Relaxed structures: Y3AuZn2

In Y3AuZn2, one Au atom in 6 was replaced by Ni, Ag or Cd. All runs used one cell of 36 atoms, in which the atoms and the lattice relaxed.

Y3AuZn2 (P-3m1), relaxed in r2SCAN+rVV10:
{"group": "P-3m1", "cell": {"a": 5.027, "c": 6.163}, "sites": [["Au", "1b", 0, 0, 0.5], ["Y", "1a", 0, 0, 0], ["Y", "2d", "1/3", "2/3", 0.6629], ["Zn", "2d", "1/3", "2/3", 0.1511]]}

Y3AuZn2 (P-3m1), relaxed in HSE06:
{"group": "P-3m1", "cell": {"a": 5.077, "c": 6.22}, "sites": [["Au", "1b", 0, 0, 0.5], ["Y", "1a", 0, 0, 0], ["Y", "2d", "1/3", "2/3", 0.6621], ["Zn", "2d", "1/3", "2/3", 0.1515]]}

Ni substituting for Au in Y3AuZn2 (P-3m1), 1 in 6, relaxed in r2SCAN:
{"group": "P-31m", "cell": {"a": 8.713, "c": 12.344}, "sites": [["Au", "1a", 0, 0, 0], ["Au", "2c", "1/3", "2/3", 0], ["Au", "2d", "1/3", "2/3", 0.5], ["Ni", "1b", 0, 0, 0.5], ["Y", "2e", 0, 0, 0.2573], ["Y", "4h", "1/3", "2/3", 0.2515], ["Y", "6k", 0, 0.3266, 0.4211], ["Y", "6k", 0, 0.3328, 0.918], ["Zn", "6k", 0, 0.3328, 0.1756], ["Zn", "6k", 0, 0.3344, 0.6736]]}

Ni substituting for Au in Y3AuZn2 (P-3m1), 1 in 6, relaxed in PBEsol:
{"group": "P-31m", "cell": {"a": 8.619, "c": 12.196}, "sites": [["Au", "1a", 0, 0, 0], ["Au", "2c", "1/3", "2/3", 0], ["Au", "2d", "1/3", "2/3", 0.5], ["Ni", "1b", 0, 0, 0.5], ["Y", "2e", 0, 0, 0.2579], ["Y", "4h", "1/3", "2/3", 0.2514], ["Y", "6k", 0, 0.3259, 0.4207], ["Y", "6k", 0, 0.3326, 0.9175], ["Zn", "6k", 0, 0.3329, 0.1758], ["Zn", "6k", 0, 0.3355, 0.6738]]}

Ni substituting for Au in Y3AuZn2 (P-3m1), 1 in 6, relaxed in r2SCAN+rVV10:
{"group": "P-31m", "cell": {"a": 8.675, "c": 12.288}, "sites": [["Au", "1a", 0, 0, 0], ["Au", "2c", "1/3", "2/3", 0], ["Au", "2d", "1/3", "2/3", 0.5], ["Ni", "1b", 0, 0, 0.5], ["Y", "2e", 0, 0, 0.2573], ["Y", "4h", "1/3", "2/3", 0.2514], ["Y", "6k", 0, 0.3265, 0.421], ["Y", "6k", 0, 0.3327, 0.9179], ["Zn", "6k", 0, 0.3328, 0.1755], ["Zn", "6k", 0, 0.3347, 0.6735]]}

Ni substituting for Au in Y3AuZn2 (P-3m1), 1 in 6, relaxed in HSE06:
{"group": "P-31m", "cell": {"a": 8.759, "c": 12.404}, "sites": [["Au", "1a", 0, 0, 0], ["Au", "2c", "1/3", "2/3", 0], ["Au", "2d", "1/3", "2/3", 0.5], ["Ni", "1b", 0, 0, 0.5], ["Y", "2e", 0, 0, 0.2572], ["Y", "4h", "1/3", "2/3", 0.2513], ["Y", "6k", 0, 0.3267, 0.4212], ["Y", "6k", 0, 0.3329, 0.9184], ["Zn", "6k", 0, 0.3327, 0.1752], ["Zn", "6k", 0, 0.3349, 0.6734]]}

Ag substituting for Au in Y3AuZn2 (P-3m1), 1 in 6, relaxed in r2SCAN:
{"group": "P-31m", "cell": {"a": 8.752, "c": 12.389}, "sites": [["Ag", "1b", 0, 0, 0.5], ["Au", "1a", 0, 0, 0], ["Au", "2c", "1/3", "2/3", 0], ["Au", "2d", "1/3", "2/3", 0.5], ["Y", "2e", 0, 0, 0.2474], ["Y", "4h", "1/3", "2/3", 0.2494], ["Y", "6k", 0, 0.3338, 0.9185], ["Y", "6k", 0, 0.3362, 0.4176], ["Zn", "6k", 0, 0.3287, 0.6731], ["Zn", "6k", 0, 0.3331, 0.1742]]}

Ag substituting for Au in Y3AuZn2 (P-3m1), 1 in 6, relaxed in PBEsol:
{"group": "P-31m", "cell": {"a": 8.659, "c": 12.242}, "sites": [["Ag", "1b", 0, 0, 0.5], ["Au", "1a", 0, 0, 0], ["Au", "2c", "1/3", "2/3", 0], ["Au", "2d", "1/3", "2/3", 0.5], ["Y", "2e", 0, 0, 0.2477], ["Y", "4h", "1/3", "2/3", 0.2495], ["Y", "6k", 0, 0.3338, 0.9179], ["Y", "6k", 0, 0.3359, 0.4171], ["Zn", "6k", 0, 0.329, 0.6733], ["Zn", "6k", 0, 0.3331, 0.1742]]}

Ag substituting for Au in Y3AuZn2 (P-3m1), 1 in 6, relaxed in r2SCAN+rVV10:
{"group": "P-31m", "cell": {"a": 8.714, "c": 12.334}, "sites": [["Ag", "1b", 0, 0, 0.5], ["Au", "1a", 0, 0, 0], ["Au", "2c", "1/3", "2/3", 0], ["Au", "2d", "1/3", "2/3", 0.5], ["Y", "2e", 0, 0, 0.2475], ["Y", "4h", "1/3", "2/3", 0.2494], ["Y", "6k", 0, 0.3338, 0.9184], ["Y", "6k", 0, 0.3361, 0.4175], ["Zn", "6k", 0, 0.3288, 0.673], ["Zn", "6k", 0, 0.3331, 0.174]]}

Ag substituting for Au in Y3AuZn2 (P-3m1), 1 in 6, relaxed in HSE06:
{"group": "P-31m", "cell": {"a": 8.801, "c": 12.452}, "sites": [["Ag", "1b", 0, 0, 0.5], ["Au", "1a", 0, 0, 0], ["Au", "2c", "1/3", "2/3", 0], ["Au", "2d", "1/3", "2/3", 0.5], ["Y", "2e", 0, 0, 0.247], ["Y", "4h", "1/3", "2/3", 0.2492], ["Y", "6k", 0, 0.3338, 0.9189], ["Y", "6k", 0, 0.3364, 0.4178], ["Zn", "6k", 0, 0.3289, 0.6729], ["Zn", "6k", 0, 0.3332, 0.1738]]}

Cd substituting for Au in Y3AuZn2 (P-3m1), 1 in 6, relaxed in r2SCAN:
{"group": "P-31m", "cell": {"a": 8.77, "c": 12.404}, "sites": [["Au", "1a", 0, 0, 0], ["Au", "2c", "1/3", "2/3", 0], ["Au", "2d", "1/3", "2/3", 0.5], ["Cd", "1b", 0, 0, 0.5], ["Y", "2e", 0, 0, 0.2441], ["Y", "4h", "1/3", "2/3", 0.2487], ["Y", "6k", 0, 0.3343, 0.9184], ["Y", "6k", 0, 0.3404, 0.4161], ["Zn", "6k", 0, 0.3252, 0.6722], ["Zn", "6k", 0, 0.3328, 0.1735]]}

Cd substituting for Au in Y3AuZn2 (P-3m1), 1 in 6, relaxed in PBEsol:
{"group": "P-31m", "cell": {"a": 8.676, "c": 12.257}, "sites": [["Au", "1a", 0, 0, 0], ["Au", "2c", "1/3", "2/3", 0], ["Au", "2d", "1/3", "2/3", 0.5], ["Cd", "1b", 0, 0, 0.5], ["Y", "2e", 0, 0, 0.2445], ["Y", "4h", "1/3", "2/3", 0.2489], ["Y", "6k", 0, 0.3344, 0.9177], ["Y", "6k", 0, 0.34, 0.4157], ["Zn", "6k", 0, 0.3251, 0.6721], ["Zn", "6k", 0, 0.3328, 0.1735]]}

Cd substituting for Au in Y3AuZn2 (P-3m1), 1 in 6, relaxed in r2SCAN+rVV10:
{"group": "P-31m", "cell": {"a": 8.731, "c": 12.348}, "sites": [["Au", "1a", 0, 0, 0], ["Au", "2c", "1/3", "2/3", 0], ["Au", "2d", "1/3", "2/3", 0.5], ["Cd", "1b", 0, 0, 0.5], ["Y", "2e", 0, 0, 0.2443], ["Y", "4h", "1/3", "2/3", 0.2488], ["Y", "6k", 0, 0.3343, 0.9182], ["Y", "6k", 0, 0.3403, 0.416], ["Zn", "6k", 0, 0.3252, 0.672], ["Zn", "6k", 0, 0.3327, 0.1733]]}

Cd substituting for Au in Y3AuZn2 (P-3m1), 1 in 6, relaxed in HSE06:
{"group": "P-31m", "cell": {"a": 8.817, "c": 12.466}, "sites": [["Au", "1a", 0, 0, 0], ["Au", "2c", "1/3", "2/3", 0], ["Au", "2d", "1/3", "2/3", 0.5], ["Cd", "1b", 0, 0, 0.5], ["Y", "2e", 0, 0, 0.2439], ["Y", "4h", "1/3", "2/3", 0.2487], ["Y", "6k", 0, 0.3342, 0.9188], ["Y", "6k", 0, 0.3404, 0.4165], ["Zn", "6k", 0, 0.3258, 0.6723], ["Zn", "6k", 0, 0.333, 0.1732]]}
